Trigonal Sn2Pb3Ge5 from first principles

Sn2Pb3Ge5 was built from Sn2Si3Ge5 (R3m; itself made from SiGe by substitution) by replacing Si by Pb.

The DFT code relaxed the cell in PBEsol, with the DFT code's soft PAW datasets, plane waves to 420 eV, Gaussian smearing of 0.1 eV. A copy was also relaxed with the machine-learned potential PET-OMAD-S.

Computing times, on virtual CPUs of a shared Intel Xeon (Granite Rapids) server
Method | k-points | One run
PBEsol | 9×9×9 | 2.8 min on 4 CPUs
r2SCAN | 9×9×9 | 3.3 min on 2 CPUs
PET-OMAD-S | n/a | under 1 s on 1 CPU
One run is the wall time to compute the 10-atom cell from scratch, at fixed geometry with those k-points, plus any analysis of its bands, orbitals and charges, which differs between methods.

The density of states is a broadened average over interpolated bands, and can be 20% or more from the value at the Fermi level itself.

Property | Method and value
Formation energy (eV/atom) | PBEsol gives 0.189, PET-OMAD-S gives 0.182
Volume per atom (Å³) | PBEsol gives 30.41, PET-OMAD-S gives 30.42
Bulk modulus (GPa) | PET-OMAD-S gives 44
Density of states at E_F (states/eV per atom) | PBEsol gives 0.13

It has no band gap in PBEsol, and the states at the Fermi level are mainly Ge p and Pb p.

At 0 K, PET-OMAD-S finds no imaginary vibration at the zone centre. In PBEsol it is unstable against its elements.

The crystal is trigonal (R3m). Its primitive cell in extended XYZ format, in Å:
10
Lattice="2.2059 1.2736 18.0384 -2.2059 1.2736 18.0384 0 -2.5472 18.0384" pbc="T T T"
Pb 0 0 0.003
Pb 0 0 10.862
Pb 0 0 43.266
Ge 0 0 35.138
Ge 0 0 13.603
Ge 0 0 45.992
Ge 0 0 24.277
Ge 0 0 2.741
Sn 0 0 32.485
Sn 0 0 21.623